Relaxed structures: ZrTiN2

Films of ZrTiN2 were cut with (001) or (010) faces. Each has the bulk's composition, and bare surfaces. Indices refer to the conventional cell of the ordered crystal (Pmmn). On the cubic axes of the simpler crystal in which Ti and Zr aren't told apart, (001) is of the type {110} and (010) is of the type {100}. The in-plane lattice was held at the bulk's, and all atoms relaxed.

The (001) surface of ZrTiN2 (Pmmn), 12.4 Å film, relaxed in PBEsol (VASP):
16
Lattice="3.0995 0 0 0 4.4154 0 0 0 23.7622" pbc="T T F"
Zr 0 0 6.609
N 0 2.208 6.603
Ti 1.55 2.208 7.974
N 1.55 0 8.058
Ti 0 0 9.53
N 0 2.208 9.489
N 1.55 0 11.042
Zr 1.55 2.208 11.056
Zr 0 0 12.706
N 0 2.208 12.72
Ti 1.55 2.208 14.232
N 1.55 0 14.273
N 0 2.208 15.704
Ti 0 0 15.788
N 1.55 0 17.159
Zr 1.55 2.208 17.153
